Relaxed structures from a DFT study of interstitial Ru in GeTe (R3m)

They can include metastable forms and reference structures, such as a clean host or a free molecule. Learned potentials proposed many of the starting structures, and made any amorphous part.

A periodic cell (Ge50RuTe50), relaxed in r2SCAN+rVV10:
101
Lattice="10.4285 -6.0209 -7.205 0 12.0418 -7.205 10.4285 6.0209 7.205" pbc="T T T"
Ge 12.497 7.192 -10.853
Ge 10.442 3.575 -10.833
Ge 8.34 7.206 -10.833
Te 16.493 9.535 -9.453
Te 10.417 -1.242 -9.379
Te 8.341 2.396 -9.354
Te 12.519 2.392 -9.363
Te 6.244 5.998 -9.365
Te 10.438 5.997 -9.365
Te 14.584 5.98 -9.4
Te 4.191 9.622 -9.406
Te 8.339 9.62 -9.396
Te 12.486 9.622 -9.4
Ru 18.765 10.388 -8.339
Ge 10.421 1.197 -7.253
Ge 14.576 8.407 -7.296
Ge 8.334 11.975 -7.276
Ge 8.337 -2.393 -7.183
Ge 12.474 -2.417 -7.2
Ge 8.338 4.779 -7.217
Ge 12.508 4.796 -7.233
Ge 6.237 8.393 -7.239
Ge 10.435 8.392 -7.237
Ge 16.804 11.923 -7.211
Ge 20.734 11.928 -7.21
Ge 4.14 11.997 -7.246
Ge 12.534 11.996 -7.247
Te 8.341 0.027 -5.767
Te 12.517 0.026 -5.775
Te 6.256 3.607 -5.769
Te 10.422 3.608 -5.768
Te 14.63 3.608 -5.756
Te 4.178 7.193 -5.769
Te 12.499 7.193 -5.766
Te 16.703 7.238 -5.849
Te 2.07 10.772 -5.782
Te 6.24 10.807 -5.799
Te 10.434 10.809 -5.801
Te 14.609 10.772 -5.784
Te 10.414 -3.536 -5.685
Te 8.335 7.246 -5.738
Te 18.771 10.892 -5.581
Ge 6.278 -1.28 -3.702
Ge 10.399 -1.279 -3.697
Ge 14.511 -1.16 -3.707
Ge 16.645 2.306 -3.653
Ge 8.337 9.515 -3.659
Ge 4.136 9.603 -3.672
Ge 12.541 9.604 -3.67
Ge 6.23 13.169 -3.693
Ge 10.446 13.172 -3.69
Ge 4.176 2.391 -3.609
Ge 8.334 2.42 -3.584
Ge 12.496 2.39 -3.612
Ge 2.072 5.985 -3.61
Ge 6.23 5.995 -3.633
Ge 10.439 5.996 -3.63
Ge 14.6 5.981 -3.607
Ge 18.765 5.981 -3.623
Ge 16.665 9.597 -3.624
Ge 14.61 13.209 -3.65
Te 2.1 1.195 -2.16
Te 14.575 1.192 -2.162
Te 4.15 4.83 -2.153
Te 8.336 4.835 -2.153
Te 12.522 4.826 -2.152
Te 16.688 4.779 -2.175
Te 6.254 8.422 -2.184
Te 10.424 8.426 -2.181
Te 14.588 8.409 -2.158
Te 12.521 12.003 -2.194
Te 10.61 15.559 -2.247
Te 18.764 1.099 -2.149
Te 6.247 1.233 -2.138
Te 10.428 1.236 -2.138
Te 8.338 12.126 -2.145
Ge 6.247 3.534 -0.067
Ge 10.426 3.536 -0.066
Ge 6.257 10.771 -0.055
Ge 10.417 10.771 -0.055
Ge 8.338 14.218 -0.136
Ge 12.525 14.428 -0.093
Ge 14.632 3.604 0.007
Ge 4.191 7.2 -0.04
Ge 8.339 7.202 -0.02
Ge 12.485 7.199 -0.04
Ge 16.685 7.214 -0.049
Ge 14.598 10.816 -0.029
Te 8.337 2.337 1.396
Te 4.154 2.388 1.422
Te 12.523 2.39 1.422
Te 6.242 6.009 1.431
Te 10.435 6.011 1.431
Te 14.589 6.047 1.432
Te 8.338 9.622 1.439
Te 12.476 9.63 1.446
Te 10.403 13.259 1.355
Te 16.694 2.481 1.52
Ge 8.333 4.626 3.524
Ge 12.592 4.863 3.498
Ge 10.453 8.327 3.554

A periodic cell (Ge50RuTe50, charge -2), relaxed in r2SCAN+rVV10:
101
Lattice="10.4285 -6.0209 -7.205 0 12.0418 -7.205 10.4285 6.0209 7.205" pbc="T T T"
Ge 10.482 3.602 -10.86
Ge 8.362 7.231 -10.88
Ge 12.57 7.221 -10.87
Te 10.467 -1.19 -9.389
Te 8.384 2.447 -9.376
Te 12.563 2.427 -9.4
Te 6.28 6.027 -9.413
Te 10.454 6.027 -9.42
Te 14.622 6.001 -9.403
Te 4.19 9.638 -9.417
Te 8.365 9.638 -9.418
Te 12.514 9.61 -9.379
Te 16.708 9.623 -9.384
Ge 10.495 1.201 -7.254
Ge 8.355 4.794 -7.31
Ge 12.493 4.846 -7.332
Ge 6.273 8.442 -7.278
Ge 10.467 8.457 -7.297
Ge 14.652 8.4 -7.247
Te 10.452 -3.589 -5.806
Te 8.377 -0.001 -5.811
Te 12.586 0.038 -5.757
Te 6.279 3.588 -5.841
Te 10.432 3.619 -5.811
Te 4.193 7.229 -5.814
Te 8.364 7.227 -5.825
Te 12.523 7.245 -5.808
Te 16.705 7.176 -5.755
Te 6.276 10.848 -5.812
Te 14.637 10.838 -5.806
Te 18.786 10.832 -5.802
Te 2.092 10.853 -5.823
Te 10.476 10.858 -5.837
Te 14.378 3.768 -5.588
Ge 6.284 5.996 -3.791
Ge 4.185 9.644 -3.773
Ge 8.393 9.646 -3.791
Ge 6.281 -1.224 -3.674
Ge 10.483 -1.167 -3.671
Ge 14.621 -1.198 -3.659
Ge 4.19 2.44 -3.673
Ge 8.374 2.425 -3.663
Ge 12.54 2.413 -3.667
Ge 2.126 6.034 -3.658
Ge 10.447 6.032 -3.662
Ge 14.628 6.022 -3.665
Ge 18.795 6.022 -3.667
Ge 12.529 9.628 -3.657
Ge 16.705 9.596 -3.666
Ge 6.283 13.235 -3.655
Ge 10.422 13.247 -3.671
Ge 14.636 13.259 -3.669
Ge 16.703 2.41 -3.526
Te 6.299 8.419 -2.422
Te 2.149 1.203 -2.172
Te 6.269 1.216 -2.21
Te 10.393 1.194 -2.154
Te 14.577 1.185 -2.175
Te 18.842 1.183 -2.172
Te 4.22 4.824 -2.212
Te 8.344 4.821 -2.222
Te 12.517 4.834 -2.174
Te 16.709 4.863 -2.183
Te 10.438 8.45 -2.22
Te 8.373 12.021 -2.213
Te 12.527 12.054 -2.207
Te 10.475 15.633 -2.171
Te 14.609 8.496 -2.147
Ge 6.287 3.507 -0.167
Ge 4.173 0.003 -0.087
Ge 8.406 0.01 -0.104
Ge 12.574 0.034 -0.083
Ge 16.717 -0.015 -0.052
Ge 14.611 3.628 -0.06
Ge 18.806 3.629 -0.056
Ge 10.44 3.659 -0.051
Ge 12.5 7.221 -0.058
Ge 16.708 7.194 -0.09
Ge 14.642 10.808 -0.114
Ge 10.526 10.878 -0.147
Ge 12.534 14.474 -0.082
Ge 2.126 3.668 -0.042
Ge 4.396 7.29 0.001
Ge 8.177 7.325 -0.01
Ge 6.309 10.633 0.006
Ge 8.335 14.414 -0.043
Ru 6.199 8.482 1.341
Te 4.196 2.401 1.39
Te 8.368 2.397 1.392
Te 12.539 2.432 1.396
Te 16.707 2.417 1.414
Te 14.611 6.02 1.388
Te 10.41 6.052 1.435
Te 12.554 9.646 1.392
Te 10.461 13.255 1.395
Te 6.295 5.8 1.502
Te 8.56 9.733 1.528
Ge 12.499 4.85 3.53
Ge 10.465 8.43 3.55
Ge 8.374 4.816 3.554
Ge 10.423 6.052 7.129

A periodic cell (Ge50RuTe50, charge -1, atomic moments summing to 0.8 μB), relaxed in r2SCAN+rVV10:
101
Lattice="10.4285 -6.0209 -7.205 0 12.0418 -7.205 10.4285 6.0209 7.205" pbc="T T T"
Ge 10.446 3.571 -10.834
Ge 8.346 7.217 -10.832
Ge 12.503 7.198 -10.847
Te 10.425 -1.228 -9.376
Te 8.346 2.391 -9.355
Te 12.526 2.396 -9.355
Te 6.252 6.001 -9.36
Te 10.444 6 -9.361
Te 14.592 5.983 -9.394
Te 16.497 9.528 -9.448
Te 4.197 9.623 -9.395
Te 8.344 9.629 -9.386
Te 12.492 9.626 -9.394
Ru 18.74 10.445 -8.313
Ge 14.59 8.404 -7.266
Ge 8.339 -2.384 -7.18
Ge 12.484 -2.407 -7.197
Ge 10.425 1.209 -7.242
Ge 8.348 4.793 -7.217
Ge 12.5 4.798 -7.222
Ge 6.256 8.387 -7.233
Ge 10.431 8.389 -7.237
Ge 16.825 11.913 -7.23
Ge 20.728 11.933 -7.211
Ge 4.147 12.006 -7.239
Ge 12.539 12.005 -7.236
Te 8.344 0.031 -5.755
Te 12.519 0.029 -5.766
Te 6.268 3.606 -5.76
Te 10.423 3.603 -5.753
Te 14.613 3.606 -5.751
Te 4.196 7.192 -5.758
Te 12.488 7.193 -5.757
Te 16.674 7.23 -5.79
Te 2.071 10.779 -5.776
Te 6.252 10.806 -5.791
Te 10.433 10.807 -5.79
Te 14.623 10.778 -5.78
Te 10.416 -3.54 -5.69
Te 8.344 7.218 -5.749
Te 18.783 10.887 -5.546
Ge 6.279 -1.28 -3.698
Ge 10.406 -1.269 -3.687
Ge 14.53 -1.158 -3.697
Ge 16.653 2.353 -3.652
Ge 4.149 9.605 -3.659
Ge 12.542 9.61 -3.66
Ge 6.242 13.165 -3.692
Ge 10.443 13.174 -3.68
Ge 4.181 2.401 -3.597
Ge 8.34 2.42 -3.569
Ge 12.512 2.397 -3.597
Ge 2.067 6.009 -3.624
Ge 6.236 6.013 -3.618
Ge 10.445 6.015 -3.618
Ge 14.616 6.005 -3.622
Ge 18.772 5.995 -3.624
Ge 8.345 9.583 -3.637
Ge 16.674 9.594 -3.625
Ge 14.617 13.218 -3.64
Te 2.099 1.2 -2.151
Te 18.776 1.179 -2.182
Te 16.69 4.794 -2.171
Te 6.26 8.43 -2.167
Te 10.431 8.432 -2.166
Te 14.595 8.414 -2.151
Te 12.524 12.008 -2.185
Te 8.343 12.067 -2.162
Te 10.599 15.566 -2.23
Te 6.253 1.227 -2.128
Te 10.435 1.227 -2.128
Te 14.594 1.194 -2.147
Te 4.158 4.835 -2.146
Te 8.341 4.836 -2.138
Te 12.527 4.828 -2.146
Ge 8.341 -0.039 -0.06
Ge 6.252 3.548 -0.065
Ge 10.434 3.554 -0.061
Ge 8.331 14.27 -0.135
Ge 12.524 14.422 -0.057
Ge 14.635 3.612 0.015
Ge 4.203 7.21 -0.034
Ge 8.347 7.21 -0.013
Ge 12.49 7.209 -0.037
Ge 16.69 7.229 -0.033
Ge 6.251 10.808 -0.023
Ge 10.435 10.813 -0.022
Ge 14.613 10.817 -0.019
Te 4.16 2.389 1.428
Te 8.344 2.358 1.41
Te 12.529 2.392 1.431
Te 6.253 6.013 1.438
Te 10.444 6.015 1.435
Te 14.596 6.047 1.445
Te 8.345 9.633 1.446
Te 10.434 13.258 1.411
Te 16.703 2.482 1.523
Te 12.505 9.627 1.454
Ge 12.586 4.859 3.516
Ge 8.346 4.695 3.562
Ge 10.464 8.376 3.551

A periodic cell (Ge50RuTe50, charge +1, atomic moments summing to 0.8 μB), relaxed in r2SCAN+rVV10:
101
Lattice="10.4285 -6.0209 -7.205 0 12.0418 -7.205 10.4285 6.0209 7.205" pbc="T T T"
Ge 10.443 3.593 -10.81
Ge 8.345 7.226 -10.815
Ge 12.5 7.209 -10.84
Te 16.493 9.535 -9.473
Te 10.423 -1.228 -9.384
Te 12.533 2.398 -9.354
Te 6.245 6.007 -9.359
Te 14.59 5.994 -9.391
Te 4.183 9.636 -9.402
Te 8.345 9.649 -9.358
Te 12.49 9.639 -9.395
Te 8.339 2.402 -9.347
Te 10.445 6.012 -9.347
Ru 18.666 10.478 -8.31
Ge 14.577 8.417 -7.296
Ge 12.491 -2.413 -7.217
Ge 10.412 1.212 -7.249
Ge 8.346 4.798 -7.209
Ge 12.515 4.811 -7.229
Ge 6.241 8.41 -7.238
Ge 10.439 8.418 -7.224
Ge 20.819 12.017 -7.157
Ge 16.743 11.958 -7.136
Te 8.341 0.009 -5.777
Te 12.513 0.019 -5.784
Te 6.257 3.615 -5.773
Te 10.431 3.611 -5.761
Te 14.63 3.607 -5.762
Te 4.166 7.211 -5.776
Te 12.503 7.205 -5.762
Te 16.686 7.238 -5.831
Te 2.092 10.797 -5.756
Te 6.248 10.819 -5.796
Te 10.44 10.837 -5.787
Te 14.605 10.788 -5.769
Te 10.415 -3.559 -5.723
Te 8.337 7.26 -5.732
Te 18.809 10.9 -5.546
Ge 14.511 -1.138 -3.719
Ge 6.244 13.171 -3.696
Ge 10.425 13.21 -3.668
Ge 6.284 -1.23 -3.646
Ge 10.399 -1.223 -3.641
Ge 16.652 2.348 -3.642
Ge 4.18 2.405 -3.628
Ge 8.342 2.423 -3.615
Ge 12.514 2.394 -3.607
Ge 2.087 6.006 -3.615
Ge 6.244 6.001 -3.637
Ge 10.433 6.001 -3.632
Ge 14.586 6 -3.609
Ge 18.767 5.999 -3.624
Ge 8.338 9.541 -3.649
Ge 4.152 9.614 -3.65
Ge 12.527 9.621 -3.642
Ge 16.669 9.611 -3.617
Ge 14.608 13.226 -3.641
Te 18.77 1.138 -2.169
Te 2.106 1.208 -2.168
Te 6.257 1.221 -2.167
Te 14.605 1.184 -2.151
Te 4.161 4.824 -2.166
Te 8.338 4.824 -2.162
Te 12.517 4.82 -2.154
Te 16.688 4.793 -2.176
Te 6.269 8.421 -2.176
Te 10.422 8.425 -2.177
Te 14.587 8.416 -2.151
Te 12.515 12.027 -2.184
Te 10.546 15.608 -2.223
Te 10.434 1.229 -2.15
Te 8.333 12.151 -2.131
Ge 8.338 -0.037 -0.055
Ge 6.255 10.787 -0.051
Ge 10.412 10.798 -0.053
Ge 8.299 14.28 -0.098
Ge 12.518 14.456 -0.089
Ge 4.153 -0.025 -0.033
Ge 12.524 -0.019 -0.035
Ge 6.249 3.577 -0.034
Ge 10.425 3.574 -0.034
Ge 14.61 3.599 -0.015
Ge 18.769 3.62 -0.025
Ge 4.178 7.212 -0.04
Ge 8.343 7.215 -0.026
Ge 12.499 7.212 -0.041
Ge 16.693 7.223 -0.038
Ge 14.59 10.836 -0.033
Te 4.159 2.398 1.422
Te 8.335 2.366 1.415
Te 12.519 2.401 1.428
Te 6.247 6.015 1.428
Te 10.439 6.019 1.424
Te 14.589 6.024 1.43
Te 8.34 9.625 1.433
Te 12.476 9.636 1.438
Te 10.387 13.291 1.353
Te 16.704 2.43 1.468
Ge 8.338 4.712 3.526
Ge 12.581 4.881 3.504
Ge 10.465 8.37 3.554

A periodic cell (Ge25RuTe25), relaxed in r2SCAN+rVV10:
51
Lattice="0 0 -10.8076 10.4285 6.0209 -3.6025 0 -12.0418 -3.6025" pbc="T T T"
Te 10.41 -3.628 -16.547
Ge 4.207 -4.822 -14.412
Ge 8.326 -4.739 -14.386
Ge 6.331 -1.271 -14.38
Ru 6.259 -3.607 -13.223
Te 8.31 4.791 -12.958
Te 2.056 -6.049 -12.903
Te 8.563 -2.296 -12.929
Te 6.228 1.189 -12.899
Te 10.394 1.186 -12.904
Te 6.183 -6.273 -12.829
Te 3.918 -2.363 -12.819
Ge 0.15 -7.154 -11.007
Ge 4.184 -7.264 -10.939
Ge 8.27 -7.256 -10.873
Ge 2.075 -3.607 -10.933
Ge 4.121 -0.069 -10.879
Ge 8.359 0.021 -10.943
Ge 6.219 3.469 -10.916
Ge 10.41 3.545 -10.868
Ge 6.281 -3.609 -10.816
Te 4.215 -4.803 -9.441
Te 8.321 -4.832 -9.413
Te 6.237 -1.235 -9.41
Te 2.071 -8.468 -9.309
Te 2.062 -1.23 -9.314
Te 10.42 -1.222 -9.327
Te 4.154 2.389 -9.346
Te 8.345 2.357 -9.326
Te 10.409 5.988 -9.298
Ge 0.039 -9.649 -7.342
Ge 4.114 -9.644 -7.266
Ge 2.032 -6.066 -7.256
Ge 6.238 -6.066 -7.289
Ge 4.141 -2.428 -7.287
Ge 10.382 1.15 -7.271
Ge 6.211 1.202 -7.259
Ge 8.341 -2.424 -7.238
Ge 2.049 1.148 -7.208
Te 4.168 -7.252 -5.776
Te 2.077 -3.628 -5.772
Te 4.148 -0.037 -5.753
Te 2.054 -10.833 -5.726
Te 6.218 -3.651 -5.694
Te 8.333 -0.031 -5.74
Te 6.231 3.582 -5.712
Te 10.413 3.589 -5.744
Ge 2.027 -8.462 -3.667
Ge 1.955 -1.186 -3.713
Ge 10.42 5.956 -3.653
Ge 8.287 2.383 -3.606

A periodic cell (Ge50RuTe50, charge -2), relaxed in r2SCAN+rVV10:
101
Lattice="10.4285 -6.0209 -7.205 0 12.0418 -7.205 10.4285 6.0209 7.205" pbc="T T T"
Ge 12.597 7.181 -11.005
Ge 10.432 3.614 -10.801
Ge 8.355 7.135 -10.78
Ru 14.699 8.394 -10.803
Te 10.425 -1.129 -9.373
Te 8.361 2.474 -9.366
Te 12.524 2.501 -9.361
Te 6.234 6.064 -9.35
Te 4.182 9.638 -9.433
Te 8.364 9.687 -9.372
Te 14.609 6.041 -9.287
Te 12.539 9.7 -9.319
Te 16.717 9.731 -9.29
Te 10.365 6.059 -9.24
Ge 10.456 1.16 -7.258
Ge 12.535 4.783 -7.255
Ge 8.473 4.853 -7.311
Ge 6.282 8.361 -7.262
Ge 10.481 8.392 -7.264
Ge 6.268 1.192 -7.192
Ge 4.188 4.744 -7.169
Ge 14.613 8.328 -7.214
Ge 12.529 11.979 -7.237
Ge 16.691 11.979 -7.224
Te 10.462 -3.556 -5.759
Te 8.37 0.072 -5.764
Te 12.535 0.054 -5.782
Te 10.445 3.69 -5.761
Te 14.618 3.675 -5.776
Te 4.186 7.294 -5.768
Te 8.373 7.312 -5.775
Te 2.139 10.908 -5.822
Te 6.241 10.916 -5.82
Te 10.428 10.913 -5.756
Te 18.796 10.908 -5.76
Te 6.274 3.685 -5.712
Te 12.513 7.274 -5.723
Te 16.711 7.275 -5.727
Te 14.602 10.881 -5.743
Ge 6.332 13.232 -3.903
Ge 14.662 -1.248 -3.818
Ge 4.198 2.39 -3.768
Ge 6.284 -1.282 -3.675
Ge 8.373 2.354 -3.68
Ge 2.096 5.974 -3.657
Ge 6.283 5.973 -3.669
Ge 10.456 5.989 -3.691
Ge 18.787 5.989 -3.673
Ge 14.619 13.18 -3.674
Ge 10.493 -1.291 -3.637
Ge 12.568 2.379 -3.615
Ge 16.672 2.383 -3.604
Ge 14.626 5.965 -3.628
Ge 4.195 9.645 -3.612
Ge 8.374 9.634 -3.599
Ge 12.542 9.572 -3.635
Ge 16.699 9.57 -3.639
Ge 10.453 13.159 -3.582
Te 2.094 1.264 -2.212
Te 6.275 1.263 -2.221
Te 10.464 1.273 -2.178
Te 18.768 1.272 -2.162
Te 4.186 4.903 -2.191
Te 8.372 4.894 -2.186
Te 12.506 4.906 -2.162
Te 16.717 4.905 -2.154
Te 6.277 8.518 -2.156
Te 10.437 8.497 -2.158
Te 14.618 8.477 -2.157
Te 12.558 12.087 -2.154
Te 10.437 15.71 -2.16
Te 14.615 1.342 -2.082
Te 8.408 12.093 -2.059
Ge 4.192 -0.115 -0.195
Ge 2.002 3.593 -0.17
Ge 6.366 3.594 -0.2
Ge 8.361 -0.047 -0.062
Ge 14.619 3.511 -0.094
Ge 10.464 3.554 -0.071
Ge 4.192 7.181 -0.06
Ge 8.361 7.186 -0.062
Ge 10.344 10.861 -0.09
Ge 10.456 18.01 -0.056
Ge 18.79 3.546 -0.032
Ge 12.53 7.215 0.006
Ge 6.292 10.793 -0.045
Ge 8.334 14.407 -0.049
Ge 12.528 14.388 -0.046
Te 4.183 2.403 1.055
Te 8.334 2.475 1.415
Te 12.527 2.469 1.414
Te 16.692 2.468 1.429
Te 6.273 6.074 1.414
Te 10.433 6.091 1.433
Te 10.427 13.325 1.443
Te 14.611 6.11 1.455
Te 8.361 9.706 1.454
Te 12.506 9.707 1.481
Ge 12.518 4.748 3.537
Ge 10.435 8.376 3.539
Ge 8.323 4.75 3.584

A periodic cell (Ge50RuTe50, charge -2), relaxed in r2SCAN+rVV10:
101
Lattice="10.4285 -6.0209 -7.205 0 12.0418 -7.205 10.4285 6.0209 7.205" pbc="T T T"
Ge 10.446 3.569 -10.892
Ge 8.365 7.204 -10.82
Ge 12.534 7.158 -10.837
Te 10.457 -1.148 -9.37
Te 8.369 2.474 -9.379
Te 12.502 2.477 -9.366
Te 6.263 6.091 -9.37
Te 10.425 6.077 -9.364
Te 14.61 6.055 -9.36
Te 12.549 9.657 -9.363
Te 16.657 9.654 -9.364
Te 4.183 9.672 -9.32
Te 8.399 9.676 -9.277
Ge 10.46 1.146 -7.261
Ge 8.382 4.764 -7.277
Ge 10.362 8.446 -7.28
Ge 4.165 11.902 -7.252
Ge 16.704 11.97 -7.256
Ge 12.526 4.789 -7.214
Ge 14.618 8.339 -7.184
Ge 6.29 8.373 -7.247
Ge 12.521 11.979 -7.236
Te 10.423 -3.557 -5.75
Te 8.334 0.058 -5.773
Te 12.525 0.062 -5.771
Te 6.274 3.661 -5.792
Te 10.432 3.672 -5.77
Te 14.602 3.674 -5.759
Te 4.183 7.273 -5.774
Te 8.353 7.281 -5.755
Te 10.422 10.907 -5.755
Te 14.613 10.893 -5.758
Te 18.795 10.903 -5.775
Te 12.504 7.278 -5.735
Te 16.699 7.276 -5.724
Te 2.069 10.863 -5.724
Te 6.268 10.867 -5.747
Ge 6.316 -1.189 -3.872
Ge 4.195 2.447 -3.933
Ge 14.612 -1.307 -3.691
Ge 16.705 2.329 -3.655
Ge 10.434 5.962 -3.655
Ge 14.628 6.005 -3.733
Ge 18.801 5.96 -3.66
Ge 8.354 9.588 -3.679
Ge 12.509 9.584 -3.667
Ge 16.704 9.575 -3.656
Ge 10.447 -1.302 -3.588
Ge 8.321 2.334 -3.596
Ge 12.53 2.342 -3.64
Ge 2.13 5.975 -3.615
Ge 6.246 5.981 -3.608
Ge 4.181 9.562 -3.627
Ge 6.263 13.169 -3.646
Ge 10.424 13.222 -3.619
Ge 14.619 13.215 -3.641
Ru 4.293 0.103 -3.537
Te 14.61 1.204 -2.204
Te 18.78 1.246 -2.155
Te 8.334 4.88 -2.153
Te 12.522 4.877 -2.196
Te 16.702 4.877 -2.204
Te 6.272 8.499 -2.163
Te 10.418 8.49 -2.171
Te 14.604 8.504 -2.191
Te 8.352 12.09 -2.167
Te 12.519 12.115 -2.166
Te 2.082 1.272 -2.096
Te 10.437 1.254 -2.144
Te 4.183 4.894 -2.116
Te 10.354 15.673 -2.052
Te 6.326 1.301 -2.03
Ge 14.607 3.479 -0.18
Ge 16.788 7.204 -0.173
Ge 8.302 -0.064 -0.095
Ge 4.197 7.127 -0.068
Ge 12.43 7.203 -0.148
Ge 10.43 10.789 -0.077
Ge 14.618 10.791 -0.062
Ge 8.456 14.467 -0.113
Ge 6.256 3.548 -0.024
Ge 10.446 3.55 -0.048
Ge 18.783 3.549 -0.049
Ge 2.103 3.556 -0.01
Ge 8.351 7.161 -0.025
Ge 6.267 10.816 0.007
Ge 12.529 14.398 -0.047
Te 14.608 6.014 1.101
Te 8.358 2.465 1.445
Te 12.554 2.469 1.401
Te 16.659 2.468 1.403
Te 8.366 9.701 1.442
Te 12.514 9.683 1.418
Te 10.441 13.309 1.432
Te 4.173 2.444 1.471
Te 6.261 6.09 1.455
Te 10.444 6.078 1.452
Ge 12.62 4.843 3.458
Ge 8.352 4.71 3.612
Ge 10.474 8.343 3.582
Ge 10.473 5.959 7.131

A periodic cell (Ge25RuTe25, charge -2), relaxed in r2SCAN+rVV10:
51
Lattice="0 0 -10.8076 10.4285 6.0209 -3.6025 0 -12.0418 -3.6025" pbc="T T T"
Ge 8.296 -4.812 -14.467
Ge 10.402 -1.266 -14.497
Te 4.22 -2.373 -12.961
Te 0.034 -9.583 -12.858
Te 2.089 -5.988 -12.926
Te 6.258 -6.006 -12.893
Te 8.39 -2.38 -12.9
Te 6.272 1.261 -12.878
Te 8.407 4.85 -12.711
Ge 6.128 3.529 -10.976
Ge 4.116 -7.217 -10.929
Ge 2.094 -3.678 -10.853
Ge 6.232 -3.661 -10.94
Ge 4.133 0.008 -10.924
Ge 8.257 -0.02 -10.876
Ge 10.415 3.564 -10.869
Te 2.109 -8.407 -9.317
Te 0.139 -4.808 -9.252
Te 4.282 -4.821 -9.306
Te 8.406 -4.644 -9.344
Te 2.15 -1.204 -9.256
Te 6.289 -1.224 -9.322
Te 4.187 2.409 -9.308
Te 8.362 2.401 -9.291
Ge 2.023 -6.048 -7.367
Ge 2.034 1.169 -7.358
Ge 8.356 4.818 -7.4
Ge 0.036 -9.639 -7.331
Ge 6.345 -6.086 -7.332
Ge 4.108 -2.405 -7.296
Ge 8.291 -2.379 -7.251
Ge 6.248 1.141 -7.327
Ge 10.376 1.2 -7.337
Te 0.06 -7.206 -5.756
Te 4.235 -7.247 -5.669
Te 2.139 -3.595 -5.704
Te 0.073 0.034 -5.706
Te 4.209 0.002 -5.713
Te 8.397 0.091 -5.7
Te 6.004 3.461 -5.734
Te 6.338 -3.508 -5.647
Ru 8.185 4.721 -4.977
Ge 6.206 -1.258 -3.759
Ge 2.079 -8.474 -3.715
Ge 4.114 -4.887 -3.675
Ge 2.102 -1.18 -3.731
Ge 8.336 2.511 -3.731
Ge 4.112 2.369 -3.622
Ge 10.295 5.94 -3.619
Te 0.185 -2.446 -2.14
Te 2.081 1.198 -1.997

A periodic cell (Ge50RuTe50, charge -2), relaxed in r2SCAN+rVV10:
101
Lattice="10.4285 -6.0209 -7.205 0 12.0418 -7.205 10.4285 6.0209 7.205" pbc="T T T"
Ge 10.419 3.533 -10.892
Ge 12.49 7.142 -10.874
Ge 8.349 7.221 -10.808
Te 16.421 9.524 -9.475
Te 10.428 -1.132 -9.382
Te 8.336 2.464 -9.396
Te 12.51 2.47 -9.368
Te 14.581 6.048 -9.425
Te 6.252 6.067 -9.383
Te 10.437 6.08 -9.358
Te 4.196 9.688 -9.423
Te 8.341 9.721 -9.41
Te 12.489 9.697 -9.422
Ru 18.544 10.508 -8.319
Ge 10.439 1.172 -7.294
Ge 8.349 4.755 -7.258
Ge 6.26 8.338 -7.291
Ge 10.427 8.344 -7.262
Ge 14.601 8.374 -7.271
Ge 4.162 11.946 -7.285
Ge 12.531 11.95 -7.279
Ge 16.754 11.901 -7.288
Ge 8.346 11.987 -7.256
Ge 12.498 4.775 -7.233
Ge 20.77 11.939 -7.219
Te 8.344 0.103 -5.79
Te 12.521 0.109 -5.797
Te 6.266 3.673 -5.779
Te 10.427 3.675 -5.769
Te 14.611 3.691 -5.764
Te 4.212 7.255 -5.772
Te 8.335 7.262 -5.791
Te 16.68 7.326 -5.803
Te 6.252 10.84 -5.827
Te 14.608 10.838 -5.798
Te 2.098 10.862 -5.767
Te 10.439 10.885 -5.79
Te 10.425 -3.48 -5.736
Te 12.46 7.26 -5.749
Te 18.796 11.01 -5.577
Ge 14.529 -1.204 -3.755
Ge 6.212 13.148 -3.763
Ge 6.27 -1.297 -3.734
Ge 10.417 -1.27 -3.702
Ge 16.68 2.315 -3.683
Ge 1.998 6.031 -3.71
Ge 10.463 6.007 -3.652
Ge 14.637 5.983 -3.671
Ge 18.771 5.962 -3.655
Ge 16.677 9.536 -3.705
Ge 4.146 9.572 -3.666
Ge 8.341 9.601 -3.677
Ge 12.534 9.58 -3.664
Ge 10.432 13.185 -3.679
Ge 14.611 13.162 -3.664
Ge 4.179 2.405 -3.612
Ge 8.342 2.403 -3.584
Ge 12.536 2.37 -3.639
Ge 6.242 5.98 -3.603
Te 2.098 1.288 -2.173
Te 10.454 1.309 -2.15
Te 14.618 1.267 -2.155
Te 18.804 1.268 -2.208
Te 12.539 4.912 -2.176
Te 16.693 4.875 -2.177
Te 6.268 8.516 -2.178
Te 10.427 8.521 -2.174
Te 14.601 8.484 -2.167
Te 8.305 12.106 -2.241
Te 12.516 12.094 -2.183
Te 10.547 15.68 -2.215
Te 6.25 1.307 -2.138
Te 4.173 4.91 -2.136
Te 8.358 4.912 -2.14
Ge 8.348 14.342 -0.23
Ge 6.215 3.544 -0.12
Ge 10.428 3.54 -0.068
Ge 2.065 3.582 -0.053
Ge 4.187 7.197 -0.084
Ge 12.493 7.193 -0.096
Ge 16.676 7.184 -0.064
Ge 14.625 3.588 -0.022
Ge 18.75 3.612 -0.001
Ge 8.336 7.17 -0.021
Ge 6.261 10.809 -0.034
Ge 10.445 10.827 -0.026
Ge 14.61 10.781 -0.046
Ge 12.525 14.374 -0.006
Te 8.33 2.436 1.394
Te 4.154 2.461 1.405
Te 12.53 2.467 1.416
Te 6.235 6.094 1.438
Te 10.452 6.104 1.434
Te 14.573 6.128 1.431
Te 8.352 9.727 1.433
Te 12.504 9.704 1.429
Te 16.687 2.545 1.498
Te 10.505 13.311 1.525
Ge 12.588 4.798 3.483
Ge 10.461 8.361 3.508
Ge 8.359 4.725 3.558
